Relaxed structures from a DFT study of B on Sb's site in InSb (F-43m)

They can include metastable forms and reference structures, such as a clean host or a free molecule. Learned potentials proposed many of the starting structures, and made any amorphous part.

A periodic cell (BIn27Sb26, charge -2), relaxed in r2SCAN+rVV10:
54
Lattice="9.7811 0 -9.7811 0 9.7811 -9.7811 9.7811 9.7811 0" pbc="T T T"
In 16.302 16.316 -19.543
In 10.089 10.063 -19.259
In 12.762 12.733 -19.318
B 11.412 11.452 -17.958
Sb 14.594 14.597 -18.036
Sb 17.998 18.002 -17.979
In 12.73 10.075 -16.639
In 10.054 12.73 -16.601
In 9.759 6.55 -16.288
In 6.546 9.755 -16.293
In 16.235 13.046 -16.315
In 13.035 16.222 -16.317
Sb 11.451 8.229 -14.761
Sb 14.585 11.334 -14.774
Sb 11.319 14.598 -14.759
Sb 8.202 11.457 -14.749
Sb 17.928 14.636 -14.688
Sb 14.651 17.9 -14.697
In 13.018 6.553 -13.062
In 9.756 9.759 -13.095
In 16.312 9.855 -13.051
In 13.042 13.044 -13.123
In 16.301 16.281 -13.053
In 9.782 3.279 -12.986
In 3.284 9.758 -13.015
In 9.816 16.316 -13.045
Sb 11.404 11.41 -11.456
Sb 11.498 4.84 -11.358
Sb 8.164 8.123 -11.415
Sb 14.686 8.173 -11.431
Sb 4.844 11.458 -11.372
Sb 14.665 14.636 -11.428
Sb 8.154 14.684 -11.42
Sb 11.371 18.004 -11.353
Sb 18.021 11.351 -11.335
In 6.587 3.278 -9.796
In 9.795 6.465 -9.785
In 3.29 6.557 -9.818
In 6.499 9.765 -9.813
In 13.043 9.8 -9.791
In 9.793 13.039 -9.786
Sb 11.422 8.141 -8.158
Sb 8.132 11.415 -8.162
Sb 14.703 11.42 -8.161
Sb 11.414 14.707 -8.166
Sb 8.227 4.833 -8.083
Sb 4.828 8.229 -8.126
In 6.537 6.557 -6.562
In 9.805 9.805 -6.528
In 13.047 13.052 -6.539
Sb 4.898 4.923 -4.911
Sb 8.161 8.178 -4.889
Sb 11.429 11.428 -4.868
In 6.522 3.255 -3.281

A periodic cell (BIn27Sb26), relaxed in r2SCAN+rVV10:
54
Lattice="9.7811 0 -9.7811 0 9.7811 -9.7811 9.7811 9.7811 0" pbc="T T T"
In 10.535 10.471 -19.233
Sb 18.386 18.376 -17.889
Sb 13.669 13.644 -17.754
B 11.862 11.884 -17.617
In 12.867 10.088 -16.491
In 10.118 12.891 -16.44
In 9.792 6.542 -16.302
Sb 14.663 17.745 -14.971
Sb 17.735 14.641 -14.91
Sb 11.439 8.258 -14.737
Sb 8.238 11.499 -14.714
Sb 14.625 11.25 -14.503
Sb 11.272 14.648 -14.462
In 9.75 9.776 -13.056
In 16.235 16.262 -13.137
In 13.046 13.021 -12.964
In 16.392 9.773 -12.886
In 9.774 16.42 -12.828
Sb 4.896 11.242 -11.656
Sb 11.193 4.906 -11.648
Sb 8.089 8.105 -11.494
Sb 11.376 11.383 -11.37
Sb 14.709 14.659 -11.384
Sb 14.642 8.122 -11.335
Sb 18.13 11.377 -11.272
Sb 8.125 14.662 -11.274
Sb 11.489 18.117 -11.293
In 6.644 3.295 -9.784
In 9.684 6.472 -9.817
In 3.338 6.576 -9.79
In 6.467 9.721 -9.834
In 13.039 9.81 -9.712
In 9.818 13.024 -9.682
Sb 11.371 8.082 -8.214
Sb 8.082 11.36 -8.193
Sb 14.727 11.457 -8.172
Sb 11.457 14.727 -8.152
Sb 4.849 8.239 -8.076
Sb 8.243 4.841 -8.034
In 12.808 6.267 -6.57
In 9.748 9.732 -6.569
In 6.282 12.823 -6.563
In 6.585 0.055 -6.532
In 6.551 6.563 -6.514
In 13.043 13.029 -6.542
Sb 11.382 11.381 -4.964
Sb 4.887 4.914 -4.926
Sb 8.169 8.153 -4.824
In 13.047 9.587 -3.512
In 9.574 12.993 -3.471
In 6.54 3.318 -3.296
In 3.252 6.547 -3.318
In 2.879 2.908 -0.554
In 7.046 7.091 -0.15

A periodic cell (BIn64Sb63, charge -2), relaxed in r2SCAN+rVV10:
128
Lattice="-13.0415 0 13.0415 0 13.0415 13.0415 -13.0415 13.0415 0" pbc="T T T"
In -13.058 9.823 3.272
In -16.254 13.017 3.274
Sb -11.364 11.488 4.801
Sb -14.592 14.713 4.804
Sb -4.884 4.886 4.889
Sb -8.155 8.158 4.884
In -13.045 6.513 6.531
In -6.525 6.52 6.515
In -9.81 9.818 6.476
In -13.06 13.018 6.464
In -16.266 16.268 6.479
Sb -11.393 8.144 8.147
Sb -14.67 11.398 8.14
Sb -8.156 11.41 8.137
Sb -17.933 14.676 8.15
Sb -11.421 14.658 8.11
Sb -14.674 17.922 8.139
Sb -8.15 4.886 8.156
Sb -4.89 8.15 8.151
In -13.042 3.257 9.843
In -9.802 6.479 9.818
In -13.045 9.761 9.778
In -6.524 9.787 9.781
In -22.809 13.019 9.835
In -16.308 13.025 9.773
In -9.796 13.045 9.761
In -19.6 16.273 9.818
In -13.034 16.284 9.761
In -6.516 16.293 9.775
In -16.298 19.556 9.783
Sb -14.659 8.123 11.421
Sb -8.15 8.143 11.41
Sb -17.938 11.4 11.415
Sb -11.41 11.402 11.407
Sb -4.881 11.41 11.413
Sb -14.676 14.667 11.405
Sb -8.15 14.657 11.407
Sb -17.939 17.925 11.411
Sb -11.417 17.927 11.407
Sb -14.67 21.196 11.413
Sb -11.351 4.801 11.493
Sb -21.273 14.716 11.492
In -16.24 3.257 13.041
In -19.552 6.514 13.038
In -13.042 6.452 13.04
In -22.811 9.824 13.027
In -16.302 9.76 13.038
In -19.614 13.02 13.026
In -13.046 13.032 13.037
In -16.319 16.285 13.049
In -9.777 16.298 13.035
In -9.791 9.761 13.051
In -6.504 13.046 13.053
In -19.604 19.517 13.061
In -13.031 19.573 13.051
In -16.263 22.856 13.066
In -25.778 13.334 13.35
In -23.127 15.984 13.34
Sb -21.278 17.838 14.611
Sb -14.59 24.527 14.621
Sb -14.587 4.8 14.73
Sb -17.933 8.143 14.688
Sb -11.411 8.111 14.672
Sb -14.675 11.402 14.673
Sb -8.148 11.402 14.669
Sb -21.279 11.489 14.718
B -24.454 14.672 14.667
Sb -17.969 14.66 14.665
Sb -11.411 14.667 14.671
Sb -4.853 14.662 14.677
Sb -14.674 17.927 14.666
Sb -8.149 17.928 14.675
Sb -17.933 21.182 14.651
Sb -11.412 21.224 14.671
In -23.132 13.338 15.991
In -25.782 15.983 15.995
In -16.263 6.478 16.28
In -19.604 9.818 16.271
In -13.032 9.761 16.293
In -16.319 13.046 16.291
In -9.777 13.032 16.306
In -19.624 16.296 16.3
In -13.047 16.299 16.308
In -6.505 16.286 16.293
In -22.823 19.49 16.302
In -16.316 19.553 16.303
In -9.793 19.574 16.29
In -19.565 22.798 16.303
Sb -21.281 14.608 17.843
Sb -24.514 17.837 17.845
Sb -14.672 8.142 17.932
Sb -17.943 11.409 17.926
Sb -11.414 11.403 17.936
Sb -14.673 14.658 17.936
Sb -8.146 14.668 17.937
Sb -17.945 17.904 17.92
Sb -11.406 17.928 17.934
Sb -21.206 21.161 17.92
Sb -14.669 21.181 17.925
Sb -17.931 24.439 17.925
In -19.604 13.063 19.519
In -22.825 16.295 19.499
In -26.064 19.516 19.521
In -16.3 9.788 19.56
In -13.028 13.047 19.584
In -16.308 16.294 19.569
In -9.79 16.286 19.58
In -19.569 19.538 19.558
In -22.824 22.798 19.562
In -16.308 22.801 19.562
In -19.56 26.065 19.57
Sb -14.667 11.41 21.204
Sb -17.932 14.644 21.192
Sb -11.403 14.663 21.232
Sb -21.206 17.903 21.179
Sb -14.66 17.907 21.204
Sb -24.474 21.181 21.192
Sb -17.934 21.164 21.192
Sb -21.202 24.439 21.198
In -16.297 19.541 22.828
In -22.821 19.553 22.81
In -19.561 22.804 22.82
In -16.26 13.063 22.865
In -26.057 22.856 22.864
Sb -14.584 14.61 24.54
Sb -17.921 17.906 24.465
Sb -21.2 21.183 24.456
Sb -24.504 24.528 24.538

A periodic cell (BIn27Sb26, charge -2), relaxed in HSE06:
54
Lattice="9.7811 0 -9.7811 0 9.7811 -9.7811 9.7811 9.7811 0" pbc="T T T"
In 16.304 16.317 -19.544
In 10.089 10.068 -19.261
In 12.762 12.733 -19.306
B 11.413 11.446 -17.95
Sb 14.601 14.604 -18.022
Sb 17.994 17.997 -17.976
In 12.735 10.071 -16.633
In 10.056 12.733 -16.603
In 9.76 6.547 -16.293
In 6.545 9.759 -16.296
In 16.246 13.047 -16.318
In 13.037 16.236 -16.318
Sb 11.443 8.22 -14.756
Sb 14.595 11.349 -14.767
Sb 11.334 14.603 -14.756
Sb 8.201 11.449 -14.745
Sb 17.929 14.642 -14.688
Sb 14.659 17.904 -14.695
In 13.018 6.55 -13.059
In 9.761 9.764 -13.09
In 16.309 9.849 -13.052
In 13.04 13.045 -13.115
In 16.301 16.282 -13.055
In 9.784 3.278 -12.997
In 3.283 9.762 -13.021
In 9.816 16.317 -13.048
Sb 11.488 4.838 -11.359
Sb 8.16 8.128 -11.42
Sb 14.684 8.169 -11.43
Sb 11.404 11.41 -11.447
Sb 4.843 11.452 -11.373
Sb 14.667 14.64 -11.429
Sb 8.154 14.686 -11.422
Sb 11.381 17.998 -11.358
Sb 18.013 11.363 -11.345
In 6.577 3.276 -9.794
In 3.287 6.55 -9.814
In 9.792 6.474 -9.791
In 6.501 9.768 -9.813
In 13.044 9.797 -9.792
In 9.79 13.043 -9.789
Sb 11.418 8.144 -8.161
Sb 8.139 11.412 -8.166
Sb 14.694 11.417 -8.159
Sb 11.414 14.697 -8.165
Sb 8.222 4.838 -8.097
Sb 4.834 8.222 -8.136
In 6.531 6.551 -6.559
In 3.264 3.27 -6.536
In 9.799 9.801 -6.529
Sb 4.896 4.916 -4.906
Sb 8.157 8.172 -4.892
Sb 11.427 11.423 -4.877
In 6.524 3.255 -3.277

A periodic cell (BIn27Sb26, charge -1, net moment 1 μB), relaxed in HSE06:
54
Lattice="9.7811 0 -9.7811 0 9.7811 -9.7811 9.7811 9.7811 0" pbc="T T T"
In 10.089 10.07 -19.265
In 12.753 12.749 -19.296
Sb 14.602 14.598 -18.02
Sb 17.993 17.99 -17.976
B 11.413 11.432 -17.945
In 12.736 10.068 -16.626
In 10.061 12.748 -16.606
In 9.763 6.551 -16.295
In 6.546 9.773 -16.298
In 16.245 13.05 -16.316
In 13.039 16.248 -16.32
Sb 14.595 11.34 -14.766
Sb 11.338 14.599 -14.758
Sb 11.445 8.209 -14.749
Sb 8.203 11.446 -14.743
Sb 17.929 14.637 -14.689
Sb 14.661 17.904 -14.695
In 13.021 6.549 -13.054
In 9.765 9.774 -13.088
In 16.309 9.851 -13.051
In 13.043 13.05 -13.117
In 9.817 16.324 -13.052
In 16.302 16.289 -13.058
In 9.78 3.28 -12.998
In 3.283 9.774 -13.023
Sb 11.482 4.829 -11.358
Sb 8.157 8.126 -11.423
Sb 14.683 8.164 -11.429
Sb 4.841 11.449 -11.371
Sb 11.408 11.407 -11.447
Sb 14.67 14.637 -11.432
Sb 8.157 14.683 -11.421
Sb 11.383 17.991 -11.361
Sb 18.012 11.353 -11.345
In 6.576 3.279 -9.797
In 9.787 6.481 -9.792
In 16.304 6.542 -9.765
In 3.288 6.552 -9.815
In 6.5 9.779 -9.812
In 13.043 9.801 -9.791
In 9.791 13.048 -9.79
Sb 11.416 8.139 -8.163
Sb 8.139 11.409 -8.167
Sb 14.693 11.413 -8.16
Sb 11.415 14.691 -8.165
Sb 8.221 4.828 -8.099
Sb 4.835 8.212 -8.134
In 6.531 6.553 -6.557
In 3.262 3.272 -6.536
In 9.796 9.804 -6.531
Sb 4.895 4.907 -4.906
Sb 8.155 8.166 -4.893
Sb 11.423 11.416 -4.878
In 6.525 3.267 -3.274

A periodic cell (BIn27Sb26), relaxed in HSE06:
54
Lattice="9.7811 0 -9.7811 0 9.7811 -9.7811 9.7811 9.7811 0" pbc="T T T"
In 10.521 10.469 -19.255
Sb 18.37 18.357 -17.881
Sb 13.647 13.629 -17.727
B 11.85 11.864 -17.609
In 12.878 10.085 -16.479
In 10.114 12.893 -16.441
In 9.804 6.542 -16.294
Sb 14.662 17.751 -14.955
Sb 17.744 14.64 -14.911
Sb 11.441 8.257 -14.728
Sb 8.24 11.496 -14.708
Sb 14.631 11.265 -14.499
Sb 11.284 14.649 -14.469
In 9.752 9.778 -13.051
In 16.24 16.261 -13.137
In 13.044 13.024 -12.961
In 16.387 9.773 -12.894
In 9.776 16.411 -12.845
Sb 4.896 11.25 -11.652
Sb 11.208 4.901 -11.644
Sb 8.09 8.105 -11.495
Sb 11.379 11.382 -11.367
Sb 14.707 14.665 -11.387
Sb 14.643 8.13 -11.337
Sb 18.111 11.401 -11.291
Sb 8.132 14.66 -11.287
Sb 11.493 18.099 -11.303
In 6.629 3.3 -9.777
In 9.688 6.474 -9.824
In 3.336 6.571 -9.782
In 6.468 9.722 -9.838
In 13.035 9.804 -9.712
In 9.812 13.021 -9.686
Sb 11.366 8.08 -8.211
Sb 8.081 11.357 -8.193
Sb 14.721 11.445 -8.169
Sb 11.449 14.718 -8.153
Sb 4.857 8.234 -8.081
Sb 8.24 4.848 -8.046
In 12.806 6.275 -6.567
In 9.746 9.732 -6.566
In 6.283 12.819 -6.562
In 6.581 0.061 -6.519
In 6.549 6.557 -6.513
In 13.049 13.036 -6.543
Sb 11.387 11.382 -4.975
Sb 4.887 4.915 -4.918
Sb 8.167 8.151 -4.824
In 13.046 9.599 -3.506
In 9.588 12.999 -3.476
In 6.537 3.315 -3.299
In 3.252 6.549 -3.315
In 2.898 2.922 -0.538
In 7.058 7.095 -0.184

A periodic cell (BIn27Sb26, charge -2), relaxed in DD-RSH-CAM:
54
Lattice="9.7811 0 -9.7811 0 9.7811 -9.7811 9.7811 9.7811 0" pbc="T T T"
In 16.302 16.316 -19.543
In 10.089 10.063 -19.259
In 12.762 12.733 -19.318
B 11.412 11.452 -17.958
Sb 14.594 14.597 -18.036
Sb 17.998 18.002 -17.979
In 12.73 10.075 -16.639
In 10.054 12.73 -16.601
In 9.759 6.55 -16.288
In 6.546 9.755 -16.293
In 16.235 13.046 -16.315
In 13.035 16.222 -16.317
Sb 11.451 8.229 -14.761
Sb 14.585 11.334 -14.774
Sb 11.319 14.598 -14.759
Sb 8.202 11.457 -14.749
Sb 17.928 14.636 -14.688
Sb 14.651 17.9 -14.697
In 13.018 6.553 -13.062
In 9.756 9.759 -13.095
In 16.312 9.855 -13.051
In 13.042 13.044 -13.123
In 16.301 16.281 -13.053
In 9.782 3.279 -12.986
In 3.284 9.758 -13.015
In 9.816 16.316 -13.045
Sb 11.404 11.41 -11.456
Sb 11.498 4.84 -11.358
Sb 8.164 8.123 -11.415
Sb 14.686 8.173 -11.431
Sb 4.844 11.458 -11.372
Sb 14.665 14.636 -11.428
Sb 8.154 14.684 -11.42
Sb 11.371 18.004 -11.353
Sb 18.021 11.351 -11.335
In 6.587 3.278 -9.796
In 9.795 6.465 -9.785
In 3.29 6.557 -9.818
In 6.499 9.765 -9.813
In 13.043 9.8 -9.791
In 9.793 13.039 -9.786
Sb 11.422 8.141 -8.158
Sb 8.132 11.415 -8.162
Sb 14.703 11.42 -8.161
Sb 11.414 14.707 -8.166
Sb 8.227 4.833 -8.083
Sb 4.828 8.229 -8.126
In 6.537 6.557 -6.562
In 9.805 9.805 -6.528
In 13.047 13.052 -6.539
Sb 4.898 4.923 -4.911
Sb 8.161 8.178 -4.889
Sb 11.429 11.428 -4.868
In 6.522 3.255 -3.281

A periodic cell (BIn27Sb26, charge -1, net moment 1 μB), relaxed in DD-RSH-CAM:
54
Lattice="9.7811 0 -9.7811 0 9.7811 -9.7811 9.7811 9.7811 0" pbc="T T T"
In 10.091 10.066 -19.261
In 12.755 12.745 -19.304
Sb 14.596 14.592 -18.035
Sb 17.996 17.996 -17.983
B 11.412 11.441 -17.947
In 12.733 10.068 -16.631
In 10.056 12.744 -16.602
In 9.761 6.556 -16.292
In 6.549 9.77 -16.294
In 16.234 13.05 -16.314
In 13.037 16.233 -16.321
Sb 11.454 8.216 -14.754
Sb 14.588 11.326 -14.773
Sb 11.322 14.594 -14.761
Sb 8.205 11.454 -14.744
Sb 17.929 14.632 -14.691
Sb 14.656 17.898 -14.699
In 13.022 6.551 -13.055
In 9.762 9.769 -13.092
In 16.31 9.859 -13.051
In 13.044 13.05 -13.127
In 9.818 16.325 -13.05
In 16.302 16.286 -13.058
In 9.777 3.282 -12.988
In 3.286 9.77 -13.018
Sb 11.407 11.408 -11.455
Sb 11.493 4.829 -11.355
Sb 8.16 8.121 -11.421
Sb 14.686 8.167 -11.43
Sb 4.839 11.457 -11.367
Sb 14.668 14.632 -11.433
Sb 8.157 14.683 -11.421
Sb 11.375 17.997 -11.356
Sb 18.019 11.341 -11.336
In 6.585 3.283 -9.799
In 9.789 6.474 -9.789
In 16.304 6.542 -9.764
In 3.292 6.559 -9.818
In 6.498 9.776 -9.815
In 13.042 9.803 -9.791
In 9.792 13.045 -9.787
Sb 11.418 8.134 -8.161
Sb 8.132 11.41 -8.163
Sb 14.701 11.415 -8.162
Sb 11.416 14.699 -8.166
Sb 8.225 4.827 -8.086
Sb 4.832 8.221 -8.128
In 6.533 6.559 -6.559
In 9.8 9.808 -6.53
In 13.043 13.052 -6.537
Sb 4.896 4.911 -4.909
Sb 8.156 8.17 -4.891
Sb 11.424 11.419 -4.868
In 6.524 3.266 -3.274

A periodic cell (BIn27Sb26), relaxed in DD-RSH-CAM:
54
Lattice="9.7811 0 -9.7811 0 9.7811 -9.7811 9.7811 9.7811 0" pbc="T T T"
In 10.527 10.474 -19.245
Sb 18.377 18.364 -17.883
Sb 13.659 13.639 -17.745
B 11.861 11.877 -17.612
In 12.875 10.087 -16.484
In 10.116 12.892 -16.443
In 9.801 6.543 -16.294
In 6.583 9.841 -16.302
Sb 14.664 17.746 -14.967
Sb 17.738 14.643 -14.917
Sb 11.443 8.259 -14.731
Sb 8.239 11.501 -14.71
Sb 14.631 11.257 -14.499
Sb 11.277 14.652 -14.466
In 9.75 9.777 -13.053
In 16.238 16.262 -13.138
In 13.045 13.024 -12.964
In 16.389 9.77 -12.886
In 9.771 16.413 -12.835
Sb 11.202 4.905 -11.651
Sb 4.9 11.246 -11.659
Sb 8.089 8.104 -11.495
Sb 11.378 11.382 -11.369
Sb 14.708 14.663 -11.386
Sb 14.642 8.121 -11.33
Sb 18.12 11.389 -11.282
Sb 8.124 14.658 -11.277
Sb 11.486 18.107 -11.297
In 6.635 3.299 -9.779
In 9.686 6.473 -9.822
In 3.336 6.575 -9.785
In 6.466 9.722 -9.837
In 13.037 9.806 -9.711
In 9.815 13.022 -9.684
Sb 11.369 8.08 -8.213
Sb 8.081 11.359 -8.194
Sb 14.725 11.448 -8.17
Sb 11.452 14.722 -8.153
Sb 4.854 8.235 -8.076
Sb 8.241 4.845 -8.039
In 12.809 6.271 -6.573
In 9.748 9.732 -6.567
In 6.28 12.823 -6.566
In 6.55 6.559 -6.513
In 13.048 13.034 -6.543
Sb 11.386 11.382 -4.97
Sb 4.886 4.915 -4.92
Sb 8.168 8.152 -4.823
In 13.047 9.59 -3.51
In 9.578 12.998 -3.477
In 6.537 3.317 -3.298
In 3.252 6.55 -3.316
In 2.893 2.919 -0.551
In 7.044 7.083 -0.156
